Crystal record: La3Ni2N6 (I4/mmm)

La3Ni2N6 was built from La3V2N6 (I4/mmm) by replacing V by Ni.

We optimised the atoms and lattice with plane-wave r2SCAN in VASP, keeping the symmetry. We then ran the hybrid HSE06 (VASP) on the result. For comparison we relaxed it with PBEsol (VASP) and the machine-learned potential PET-OMat-S.

Computing times, on virtual CPUs of a shared Intel Xeon server
Method | k-points | One run
r2SCAN (VASP) | 8×8×8 | not given
PBEsol (VASP) | 8×8×8 | not given
HSE06 (VASP) | 8×8×8 | not given
PET-OMat-S | n/a | under 1 s on 1 CPU
PBEsol+DMFT (w2dynamics) | 10×10×10 | 9.5 min on 8 CPUs
One run is the wall time to compute the 11-atom cell from scratch, at fixed geometry with those k-points, plus any analysis of its bands, orbitals and charges, which differs between methods. HSE06 (VASP) takes its exact exchange from every second k-point along each axis. DMFT's k-points and times are for primitive cells, which can have fewer atoms, and one run covers its bands and all the iterations of its loop.

The properties listed below are for a state with no moment on Ni. HSE06 tends to make a metal's bands too wide and its moments too large, so a GGA is often nearer to measurement. The density of states is a broadened average over interpolated bands, and can be 20% or more from the value at the Fermi level itself.

Method | Formation energy (eV/atom) | Volume per atom (Å³) | Bulk modulus (GPa) | Density of states within 0.4 eV of E_F (states/eV per atom)
r2SCAN | −0.686 | 13.32 | n/a | 0.54
HSE06 | n/a | n/a | n/a | 0.26
PBEsol | −0.629 | 12.94 | n/a | 0.66
PET-OMat-S | −0.556 | 13.37 | 153 | n/a

It has no band gap in r2SCAN, and the states at the Fermi level are mainly N p and Ni d. It has none in HSE06 either. Dynamical mean-field theory (PBEsol+DMFT in w2dynamics; U = 8.9 eV and J = 0.93 eV on Ni d; a static U of 6 eV on N p; no 4f states) describes the paramagnet at 600 K. Such results depend on U and J, and some true Mott insulators stay metals. The paramagnet is a Fermi liquid. It has a mass enhancement of 1.0 and no large unscreened d moment.

At 0 K, PET-OMat-S finds no imaginary vibration in a supercell of 44 atoms.

{"space_group": "I4/mmm (No. 139)", "abc_angstrom": [3.81, 3.81, 20.184], "angles": [90, 90, 90], "sites": [["N", "4e", 0, 0, 0.3031], ["N", "8g", 0, 0.5, 0.0875], ["Ni", "4e", 0, 0, 0.3951], ["La", "2a", 0, 0, 0], ["La", "4e", 0, 0, 0.1811]]}